Monoclinic NaLi2MnF6 from first principles

The starting structure is that of Na3NiF6 (P21/c), with Ni replaced by Mn, and the Na on one of its sites replaced by Li.

Method
VASP relaxed the atoms and the lattice in PBE+U, with PBE PAW potentials (Li_sv, F, Na_pv, Mn_pv), a 520 eV cutoff, Gaussian smearing of 0.05 eV, U = 3.9 eV on Mn d and 5×4×3 k-points along the computed cell's own vectors. r2SCAN was run once at that geometry, with no U, from the same starting spins. The spins are collinear and spin–orbit coupling is left out, so no moment has an orbital part. An atom's moment is the part within a sphere round it, so the atoms' moments needn't add up to the cell's. In a test, such moments on V to Ni lay typically 0.2 to 0.4 μB from measured ordered moments. In a test, a search of spin orders like the one below ended with antiparallel spins for three in four known antiferromagnets, and with parallel ones for seven in eight ferromagnets.

Computing times, on virtual CPUs of a shared Intel Xeon server
Method | k-points | Work | Runs | Total CPU time
PBE+U (VASP) | 5×4×3 | 1 cell of 20 atoms, relaxed | 3 | 65 min
r2SCAN (VASP) | 5×4×3 | 1 cell of 20 atoms, fixed geometry | 1 | 69 min
A total includes any relaxation, mostly from another method's geometry, and further runs for band edges, spin states, other properties or references, whose cells and meshes can differ.

The PBE+U formation energy is against the pure elements, each relaxed by the same method but with no U on Mn. It includes the fitted corrections of Wang et al. (2021) that the Materials Project uses: −0.462 eV for each F and −1.668 eV for each Mn. In a test on known compounds, such values lay typically 0.05 eV per atom from measured enthalpies, and over 0.18 in one case of ten. It doesn't show whether the crystal is stable against other compounds.

Results
Property | Method and value
Net spin moment of the 20-atom cell | PBE+U gives 8.00 μB, r2SCAN gives 8.00 μB
Formation energy | PBE+U gives −3.009 eV/atom
Volume | PBE+U gives 11.62 Å³ per atom

In PBE+U the state given has parallel spins, and a gap at the computed k-points. Its spins started with sizes of 5 μB on Mn. The crystal was first relaxed from a start with parallel spins, and one other pattern of signs was then tried at that geometry. The first state is the one given. The other had antiparallel spins that cancel, and lay within 1 meV per atom of Mn of it, above or below. So small a difference leaves the true order open. The relaxation kept the symmetry of the atoms and their starting spins. Any distortions of under 0.02 Å were then averaged out.

Structure
The crystal is monoclinic (P21/c). Its 20-atom cell in JSON:
{"lattice_angstrom": [[5.3603, 0.0, -0.2478], [0.0, 5.2999, 0.0], [-5.5548, 0.0, 8.4373]], "species": ["Li", "Li", "Li", "Li", "F", "F", "F", "F", "F", "F", "F", "F", "F", "F", "F", "F", "Na", "Na", "Mn", "Mn"], "fractional": [[0.778, 0.5066, 0.7383], [0.222, 0.0066, 0.7617], [0.222, 0.4934, 0.2617], [0.778, 0.9934, 0.2383], [0.7922, 0.1933, 0.4031], [0.2078, 0.6933, 0.0969], [0.2078, 0.8067, 0.5969], [0.7922, 0.3067, 0.9031], [0.3809, 0.3626, 0.5637], [0.6191, 0.8626, 0.9363], [0.6191, 0.6374, 0.4363], [0.3809, 0.1374, 0.0637], [0.0859, 0.1454, 0.2249], [0.9141, 0.6454, 0.2751], [0.9141, 0.8546, 0.7751], [0.0859, 0.3546, 0.7249], [0.5, 0.5, 0.0], [0.5, 0.0, 0.5], [0.0, 0.5, 0.5], [0.0, 0.0, 0.0]]}

Spin moments in μB, in the same order of atoms:
PBE+U: 0.00 0.00 0.00 0.00 0.00 0.00 0.00 0.00 0.00 0.00 0.00 0.00 0.04 0.04 0.04 0.04 0.00 0.00 3.82 3.82
r2SCAN: 0.00 0.00 0.00 0.00 0.01 0.01 0.01 0.01 0.01 0.01 0.01 0.01 0.05 0.05 0.05 0.05 0.00 0.00 3.74 3.74